Computed properties of Sr2CdCu (R3m)

Sr2CdCu was built from Sr2AuCu (R3m) by replacing Au by Cd.

How was it computed?
Structure relaxed by r2SCAN in our DFT code. Relaxed separately: PBEsol (our DFT code).

Computing times, on virtual CPUs of a shared AMD EPYC server
Method | k-points | One run
r2SCAN (our DFT code) | 10×10×10 | 70 s on 1 CPU
PBEsol (our DFT code) | 10×10×10 | 47 s on 1 CPU
rSCAN (VASP) | 10×10×10 | not given
HSE06 (our DFT code) | 8×8×8 | 60 s on 8 CPUs
One run is the wall time to compute the 4-atom cell from scratch, at fixed geometry with those k-points, plus any analysis of its bands, orbitals and charges, which differs between methods.

The plasma energy is the unscreened one, from the bands' slopes on the Fermi surface, which was sampled on a fine grid of its own, and not on the k-mesh. It is not the plasmon's energy, which is shifted by transitions between bands. Among metals that have been measured, Drude fits to optical data mostly come within 10% of such values for simple and noble metals. They are up to about 40% lower for transition metals and their compounds, and lower still for strongly correlated ones. The mean over directions is a root mean square. The resistivity is only the part that phonons cause in a perfect, ordered crystal, by the Boltzmann equation with harmonic phonons and no thermal expansion. In tests, half of 74 compounds measured 1.1 to 2 times r2SCAN's value, or 1.2 to 2.1 times PBEsol's, in part from their defects. A quarter measured more, carbides often several times as much, and a few about a third less than was computed. The mean over directions is the inverse of the mean conductivity, and is near a polycrystal's value.

Where are the atoms?
The crystal is trigonal (R3m). Its primitive cell in POSCAR format:
Sr2CdCu
1.0
-4.5796 0 0
2.2898 -3.9661 0
2.2898 1.322 7.8908
Cu Sr Cd
1 2 1
Direct
0.1625 0.5812 0.7437
0.004 0.002 0.006
0.6527 0.8264 0.4791
0.4948 0.2474 0.7422

What does the calculation predict?
Property | r2SCAN | PBEsol
Formation energy (eV/atom) | −0.137 | −0.112
Volume per atom (Å³) | 35.83 | 34.18
Resistivity from phonons at 300 K (mean over directions), in μΩ cm | 17.3 | 17.9
Drude plasma energy (mean over directions), in eV | 4.37 | 4.17

It has no band gap in r2SCAN. It has none in HSE06 either.

What is known of its stability?
At 0 K, r2SCAN finds no imaginary vibration in a supercell of 256 atoms.